Relaxed structures: TaPd

Films of TaPd with (110) faces were cut to different thicknesses. Each has the bulk's composition, and bare surfaces. Indices refer to the conventional cell of the ordered crystal (P4/mmm). On the cubic axes of the simpler crystal in which Pd and Ta aren't told apart, (110) is of the type {100}. The in-plane lattice was held at the bulk's, and all atoms relaxed.

The (110) surface of TaPd (P4/mmm), 3.9 Å film, relaxed in r2SCAN:
4
Lattice="4.098 0 0 0 3.9574 0 0 0 14.9688" pbc="T T F"
Pd 2.049 0 6.608
Ta 0 1.979 6.585
Ta 0 0 8.384
Pd 2.049 1.979 8.361

The (110) surface of TaPd (P4/mmm), 3.9 Å film, relaxed in PBEsol:
4
Lattice="4.0668 0 0 0 3.9376 0 0 0 14.9688" pbc="T T F"
Pd 2.033 0 6.616
Ta 0 1.969 6.584
Ta 0 0 8.385
Pd 2.033 1.969 8.353

The (110) surface of TaPd (P4/mmm), 3.9 Å film, relaxed in r2SCAN+SOC:
4
Lattice="4.0929 0 0 0 3.9594 0 0 0 14.9688" pbc="T T F"
Pd 2.046 0 6.608
Ta 0 1.98 6.58
Ta 0 0 8.389
Pd 2.046 1.98 8.361

The (110) surface of TaPd (P4/mmm), 5.9 Å film, relaxed in r2SCAN:
6
Lattice="4.098 0 0 0 3.9574 0 0 0 16.9376" pbc="T T F"
Pd 2.049 0 6.556
Ta 0 1.979 6.603
Ta 0 0 8.469
Pd 2.049 1.979 8.469
Ta 0 1.979 10.334
Pd 2.049 0 10.382

The (110) surface of TaPd (P4/mmm), 5.9 Å film, relaxed in PBEsol:
6
Lattice="4.0668 0 0 0 3.9376 0 0 0 16.9376" pbc="T T F"
Pd 2.033 0 6.568
Ta 0 1.969 6.602
Ta 0 0 8.469
Pd 2.033 1.969 8.469
Ta 0 1.969 10.336
Pd 2.033 0 10.369

The (110) surface of TaPd (P4/mmm), 5.9 Å film, relaxed in r2SCAN+SOC:
6
Lattice="4.0929 0 0 0 3.9594 0 0 0 16.9376" pbc="T T F"
Pd 2.046 0 6.557
Ta 0 1.98 6.597
Ta 0 0 8.469
Pd 2.046 1.98 8.469
Ta 0 1.98 10.341
Pd 2.046 0 10.38

The (110) surface of TaPd (P4/mmm), 7.9 Å film, relaxed in r2SCAN:
8
Lattice="4.098 0 0 0 3.9574 0 0 0 18.9064" pbc="T T F"
Pd 2.049 0 6.56
Ta 0 1.979 6.555
Pd 2.049 1.979 8.444
Ta 0 0 8.455
Pd 2.049 0 10.462
Ta 0 1.979 10.451
Pd 2.049 1.979 12.346
Ta 0 0 12.351

The (110) surface of TaPd (P4/mmm), 7.9 Å film, relaxed in PBEsol:
8
Lattice="4.0668 0 0 0 3.9376 0 0 0 18.9064" pbc="T T F"
Pd 2.033 0 6.576
Ta 0 1.969 6.562
Pd 2.033 1.969 8.449
Ta 0 0 8.463
Ta 0 1.969 10.444
Pd 2.033 0 10.457
Ta 0 0 12.344
Pd 2.033 1.969 12.331

The (110) surface of TaPd (P4/mmm), 7.9 Å film, relaxed in r2SCAN+SOC:
8
Lattice="4.0929 0 0 0 3.9594 0 0 0 18.9064" pbc="T T F"
Ta 0 1.98 6.547
Pd 2.046 0 6.561
Pd 2.046 1.98 8.445
Ta 0 0 8.454
Pd 2.046 0 10.461
Ta 0 1.98 10.453
Pd 2.046 1.98 12.346
Ta 0 0 12.359

The (110) surface of TaPd (P4/mmm), 9.8 Å film, relaxed in r2SCAN:
10
Lattice="4.098 0 0 0 3.9574 0 0 0 20.8752" pbc="T T F"
Ta 0 1.979 6.546
Pd 2.049 0 6.563
Ta 0 0 8.413
Pd 2.049 1.979 8.464
Pd 2.049 0 10.438
Ta 0 1.979 10.438
Pd 2.049 1.979 12.411
Ta 0 0 12.462
Pd 2.049 0 14.313
Ta 0 1.979 14.329

The (110) surface of TaPd (P4/mmm), 9.8 Å film, relaxed in PBEsol:
10
Lattice="4.0668 0 0 0 3.9376 0 0 0 20.8752" pbc="T T F"
Pd 2.033 0 6.58
Ta 0 1.969 6.559
Ta 0 0 8.425
Pd 2.033 1.969 8.472
Pd 2.033 0 10.438
Ta 0 1.969 10.438
Pd 2.033 1.969 12.403
Ta 0 0 12.45
Pd 2.033 0 14.295
Ta 0 1.969 14.316

The (110) surface of TaPd (P4/mmm), 9.8 Å film, relaxed in r2SCAN+SOC:
10
Lattice="4.0929 0 0 0 3.9594 0 0 0 20.8752" pbc="T T F"
Ta 0 1.98 6.535
Pd 2.046 0 6.562
Ta 0 0 8.413
Pd 2.046 1.98 8.464
Pd 2.046 0 10.438
Ta 0 1.98 10.438
Pd 2.046 1.98 12.411
Ta 0 0 12.462
Pd 2.046 0 14.313
Ta 0 1.98 14.34
